Relaxed structures: CdHgZn2Te4

One point defect at a time was put into CdHgZn2Te4: Cd-on-Hg antisite; Te interstitial; Cu interstitial. The perfect cell has 32 atoms. Its lattice was held, and the atoms relaxed.

A neutral Cd-on-Hg antisite in CdHgZn2Te4 (Amm2), 32-atom cell, relaxed in r2SCAN:
{"group": "Cmm2", "cell": {"a": 8.932, "b": 17.86, "c": 12.765}, "sites": [["Cd", "2a", 0, 0, 0.5003], ["Cd", "2b", 0, 0.5, 0.5004], ["Cd", "2b", 0, 0.5, 0.9997], ["Cd", "4e", 0, 0.25, 0.0002], ["Hg", "2a", 0, 0, 0.9999], ["Hg", "4e", 0, 0.25, 0.4998], ["Te", "4c", 0.25, 0.25, 0.1352], ["Te", "4c", 0.25, 0.25, 0.6358], ["Te", "4d", 0.2493, 0.5, 0.1355], ["Te", "4d", 0.25, 0, 0.6352], ["Te", "4e", 0, 0.1246, 0.3645], ["Te", "4e", 0, 0.1254, 0.8644], ["Te", "4e", 0, 0.3749, 0.8648], ["Te", "4e", 0, 0.3754, 0.3645], ["Zn", "8f", 0.2499, 0.1252, 0.25], ["Zn", "8f", 0.2499, 0.3752, 0.75]]}

A neutral Cd-on-Hg antisite in CdHgZn2Te4 (Amm2), 32-atom cell, relaxed in PBEsol:
{"group": "Cmm2", "cell": {"a": 8.862, "b": 17.699, "c": 12.634}, "sites": [["Cd", "2a", 0, 0, 0.5003], ["Cd", "2b", 0, 0.5, 0.5005], ["Cd", "2b", 0, 0.5, 0.9997], ["Cd", "4e", 0, 0.2501, 0.0003], ["Hg", "2a", 0, 0, 0.9999], ["Hg", "4e", 0, 0.25, 0.4998], ["Te", "4c", 0.25, 0.25, 0.1349], ["Te", "4c", 0.25, 0.25, 0.6356], ["Te", "4d", 0.2493, 0.5, 0.1352], ["Te", "4d", 0.2499, 0, 0.635], ["Te", "4e", 0, 0.1246, 0.3646], ["Te", "4e", 0, 0.1255, 0.8646], ["Te", "4e", 0, 0.375, 0.8649], ["Te", "4e", 0, 0.3755, 0.3646], ["Zn", "8f", 0.2499, 0.1251, 0.25], ["Zn", "8f", 0.2499, 0.3751, 0.7501]]}

A neutral Cd-on-Hg antisite in CdHgZn2Te4 (Amm2), 32-atom cell, relaxed in r2SCAN+rVV10:
{"group": "Cmm2", "cell": {"a": 8.881, "b": 17.732, "c": 12.696}, "sites": [["Cd", "2a", 0, 0, 0.5004], ["Cd", "2b", 0, 0.5, 0.5005], ["Cd", "2b", 0, 0.5, 0.9997], ["Cd", "4e", 0, 0.25, 0.0003], ["Hg", "2a", 0, 0, 0.9999], ["Hg", "4e", 0, 0.25, 0.4998], ["Te", "4c", 0.25, 0.25, 0.1352], ["Te", "4c", 0.25, 0.25, 0.6357], ["Te", "4d", 0.2493, 0.5, 0.1355], ["Te", "4d", 0.25, 0, 0.6352], ["Te", "4e", 0, 0.1246, 0.3644], ["Te", "4e", 0, 0.1254, 0.8643], ["Te", "4e", 0, 0.3749, 0.8647], ["Te", "4e", 0, 0.3754, 0.3644], ["Zn", "8f", 0.2498, 0.1252, 0.2501], ["Zn", "8f", 0.2499, 0.3752, 0.75]]}

A neutral Te interstitial in CdHgZn2Te4 (Amm2), 32-atom cell, relaxed in r2SCAN:
33
Lattice="-8.9321 0 0 4.466 -8.9299 0 0 0 12.7649" pbc="T T T"
Hg -2.275 -8.897 0.003
Te -0.049 -4.45 1.647
Te -0.09 -0.11 1.643
Te -4.542 -4.465 1.661
Te -4.51 -0.078 1.706
Zn -4.611 -6.77 2.876
Zn -0.016 -6.719 2.926
Zn -4.536 -2.299 3.222
Zn -0.059 -2.284 3.207
Te 2.157 -6.735 4.565
Te -6.764 -2.231 4.647
Te -2.292 -2.227 4.66
Te -3.716 -6.672 5.232
Te -0.934 -6.534 5.28
Hg 2.206 -4.51 6.333
Cd 2.163 -8.896 6.404
Cd -6.79 -0.048 6.41
Hg -2.176 -4.059 6.753
Te -4.555 -4.456 8.197
Te -4.523 -0.082 8.159
Te -0.097 -0.095 8.192
Te 0.11 -4.426 8.298
Zn -4.519 -6.763 9.564
Zn -0.046 -6.77 9.576
Zn -4.533 -2.248 9.64
Zn -0.027 -2.212 9.727
Te -2.285 -6.712 11.018
Te 2.184 -6.722 11.031
Te -2.303 -2.309 11.056
Te -6.724 -2.209 11.103
Cd 2.175 -4.478 12.706
Hg -2.326 -0.048 12.687
Cd -2.301 -4.511 12.751

A neutral Te interstitial in CdHgZn2Te4 (Amm2), 32-atom cell, relaxed in PBEsol:
33
Lattice="-8.8622 0 0 4.4311 -8.8493 0 0 0 12.6344" pbc="T T T"
Hg -2.256 -8.82 0.002
Te -4.51 -4.421 1.641
Te -0.045 -4.407 1.629
Te -0.085 -0.105 1.63
Te -4.467 -0.08 1.678
Zn -4.56 -6.702 2.857
Zn -0.017 -6.659 2.891
Zn -4.496 -2.273 3.186
Zn -0.057 -2.26 3.176
Te 2.146 -6.658 4.55
Te -6.709 -2.216 4.599
Te -2.273 -2.19 4.606
Te -3.707 -6.596 5.223
Te -0.886 -6.498 5.258
Hg 2.175 -4.446 6.307
Cd -6.733 -0.049 6.328
Cd 2.15 -8.818 6.351
Hg -2.184 -4.087 6.607
Te -4.517 -4.414 8.114
Te -4.492 -0.082 8.068
Te -0.087 -0.093 8.097
Te 0.077 -4.387 8.2
Zn -4.484 -6.7 9.461
Zn -0.051 -6.707 9.471
Zn -4.496 -2.225 9.547
Zn -0.037 -2.195 9.623
Te -2.269 -6.651 10.906
Te 2.165 -6.659 10.908
Te -2.286 -2.289 10.95
Te -6.678 -2.191 10.986
Cd -2.282 -4.475 12.625
Cd 2.158 -4.441 12.57
Hg -2.294 -0.039 12.555

A neutral Te interstitial in CdHgZn2Te4 (Amm2), 32-atom cell, relaxed in r2SCAN+rVV10:
33
Lattice="-8.8813 0 0 4.4407 -8.8659 0 0 0 12.696" pbc="T T T"
Hg -2.269 -8.819 0.014
Te -4.516 -4.435 1.64
Te -0.052 -4.428 1.637
Te -0.088 -0.123 1.65
Te -4.487 -0.1 1.698
Zn -4.545 -6.723 2.859
Zn -0.034 -6.689 2.901
Zn -4.506 -2.303 3.213
Zn -0.06 -2.289 3.203
Te 2.158 -6.698 4.498
Te -6.725 -2.211 4.624
Te -2.28 -2.232 4.645
Te -3.685 -6.548 5.219
Te -0.905 -6.475 5.262
Hg 2.178 -4.496 6.27
Cd 2.156 -8.826 6.35
Cd -6.733 -0.017 6.355
Hg -2.206 -4.001 6.784
Te -4.487 -0.09 8.108
Te -0.085 -0.095 8.122
Te -4.577 -4.42 8.179
Te 0.11 -4.399 8.246
Zn -4.495 -6.726 9.508
Zn -0.045 -6.732 9.517
Zn -4.514 -2.221 9.61
Zn -0.02 -2.191 9.665
Te -2.273 -6.665 10.95
Te 2.171 -6.683 10.969
Te -2.282 -2.287 10.989
Te -6.693 -2.183 11.054
Cd 2.157 -4.451 12.632
Hg -2.31 -0.047 12.63
Cd -2.286 -4.476 12.673

A neutral Cu interstitial in CdHgZn2Te4 (Amm2), 32-atom cell, relaxed in r2SCAN:
33
Lattice="-8.9321 0 0 4.466 -8.9299 0 0 0 12.7649" pbc="T T T"
Cd -2.282 -4.533 0.018
Te -0.028 -4.533 1.747
Te -4.512 -0.066 1.693
Te -0.046 -0.069 1.693
Te -4.484 -4.533 1.778
Zn -4.554 -6.813 3.16
Zn -0.02 -6.849 3.199
Zn -4.554 -2.253 3.16
Zn -0.02 -2.217 3.199
Cu -1.329 -4.533 4.062
Te -2.31 -6.859 4.603
Te -2.31 -2.207 4.603
Te 2.191 -6.819 4.657
Te -6.741 -2.247 4.657
Hg 2.197 -4.533 6.327
Cd -6.679 -0.096 6.483
Cd -2.213 -0.04 6.483
Hg -2.262 -4.533 6.571
Te -4.561 -4.533 8.151
Te 0.058 -4.533 8.181
Te -4.457 -0.066 8.171
Te 0.009 -0.07 8.171
Zn -4.503 -6.744 9.608
Zn -0.007 -6.742 9.619
Zn -4.503 -2.322 9.608
Zn -0.007 -2.323 9.619
Te -2.259 -6.725 11.026
Te -2.259 -2.341 11.026
Te 2.211 -6.766 11.07
Te -6.722 -2.3 11.07
Hg -2.28 -0.113 12.741
Hg -6.746 -0.022 12.741
Cd -6.639 -4.533 12.761

A neutral Cu interstitial in CdHgZn2Te4 (Amm2), 32-atom cell, relaxed in PBEsol:
33
Lattice="-8.8622 0 0 4.4311 -8.8493 0 0 0 12.6344" pbc="T T T"
Cd -2.257 -4.492 0.015
Te -0.005 -4.492 1.695
Te -4.481 -0.056 1.682
Te -0.049 -0.079 1.682
Te -4.428 -4.492 1.77
Zn -4.527 -6.754 3.137
Zn -4.527 -2.23 3.137
Zn -0.033 -6.762 3.173
Zn -0.033 -2.222 3.173
Cu -1.28 -4.492 3.977
Te -2.307 -6.785 4.577
Te 2.164 -6.753 4.616
Te -6.698 -2.23 4.616
Te -2.307 -2.199 4.577
Hg 2.184 -4.492 6.27
Cd -6.62 -0.098 6.418
Cd -2.189 -0.037 6.418
Hg -2.245 -4.492 6.47
Te -4.512 -4.492 8.056
Te 0.04 -4.492 8.082
Te -4.417 -0.064 8.088
Te 0.014 -0.071 8.088
Zn -4.468 -6.684 9.507
Zn -0.02 -6.68 9.521
Zn -4.468 -2.299 9.507
Zn -0.02 -2.304 9.521
Te -2.249 -6.674 10.925
Te -2.249 -2.31 10.925
Te 2.189 -6.703 10.952
Te -6.673 -2.281 10.952
Cd -6.546 -4.492 12.625
Hg -2.262 -0.097 12.62
Hg -6.693 -0.037 12.62

A neutral Cu interstitial in CdHgZn2Te4 (Amm2), 32-atom cell, relaxed in r2SCAN+rVV10:
33
Lattice="-8.8813 0 0 4.4407 -8.8659 0 0 0 12.696" pbc="T T T"
Cd -2.261 -4.5 0.023
Te -0.01 -4.5 1.726
Te -4.494 -0.062 1.682
Te -0.053 -0.073 1.682
Te -4.447 -4.5 1.777
Zn -4.533 -6.768 3.147
Zn -4.533 -2.233 3.147
Zn -0.029 -6.794 3.184
Zn -0.029 -2.207 3.184
Cu -1.285 -4.5 4.04
Te -2.307 -6.809 4.587
Te 2.172 -6.775 4.63
Te -6.709 -2.225 4.63
Te -2.307 -2.192 4.587
Hg 2.179 -4.5 6.28
Hg -2.253 -4.5 6.53
Cd -6.633 -0.092 6.452
Cd -2.192 -0.043 6.452
Te -4.543 -4.5 8.098
Te 0.058 -4.5 8.132
Te -4.425 -0.065 8.131
Te 0.015 -0.07 8.131
Zn -4.482 -6.693 9.554
Zn -0.007 -6.692 9.569
Zn -4.482 -2.308 9.554
Zn -0.007 -2.309 9.569
Te -2.249 -6.672 10.963
Te 2.198 -6.719 11.012
Te -6.683 -2.282 11.012
Te -2.249 -2.329 10.963
Cd -6.582 -4.5 12.694
Hg -2.274 -0.118 12.671
Hg -6.715 -0.016 12.671
